Relaxed structures: Hf2Zr2N3

Biaxial strain was applied to Hf2Zr2N3 in the (0001) plane. Positive strain is tensile. Indices refer to the conventional cell of the ordered crystal (R3m). The atoms and the rest of the lattice relaxed, so that the only stress is the imposed one.

Hf2Zr2N3 (R3m), -0.8% biaxial strain in the (0001) plane, relaxed in PBE:
{"group": "R3m", "cell": {"a": 3.195, "c": 32.112}, "sites": [["Hf", "3a", 0, 0, 0.2064], ["Hf", "3a", 0, 0, 0.7916], ["N", "3a", 0, 0, 0.0019], ["N", "3a", 0, 0, 0.5008], ["N", "3a", 0, 0, 0.9137], ["Zr", "3a", 0, 0, 0.3751], ["Zr", "3a", 0, 0, 0.6256]]}

Hf2Zr2N3 (R3m), +0.8% biaxial strain in the (0001) plane, relaxed in PBE:
{"group": "R3m", "cell": {"a": 3.246, "c": 31.792}, "sites": [["Hf", "3a", 0, 0, 0.208], ["Hf", "3a", 0, 0, 0.7936], ["N", "3a", 0, 0, 0.0863], ["N", "3a", 0, 0, 0.4992], ["N", "3a", 0, 0, 0.9979], ["Zr", "3a", 0, 0, 0.3745], ["Zr", "3a", 0, 0, 0.6254]]}

Hf2Zr2N3 (R3m), +1.6% biaxial strain in the (0001) plane, relaxed in PBE:
{"group": "R3m", "cell": {"a": 3.272, "c": 31.621}, "sites": [["Hf", "3a", 0, 0, 0.2078], ["Hf", "3a", 0, 0, 0.7937], ["N", "3a", 0, 0, 0.0863], ["N", "3a", 0, 0, 0.4993], ["N", "3a", 0, 0, 0.9977], ["Zr", "3a", 0, 0, 0.3746], ["Zr", "3a", 0, 0, 0.6257]]}

Hf2Zr2N3 (R3m), +1.6% biaxial strain in the (0001) plane, other dimensions held, relaxed in PBE:
{"group": "R3m", "cell": {"a": 3.272, "c": 31.955}, "sites": [["Hf", "3a", 0, 0, 0.2077], ["Hf", "3a", 0, 0, 0.7936], ["N", "3a", 0, 0, 0.0864], ["N", "3a", 0, 0, 0.4991], ["N", "3a", 0, 0, 0.9979], ["Zr", "3a", 0, 0, 0.3746], ["Zr", "3a", 0, 0, 0.6258]]}
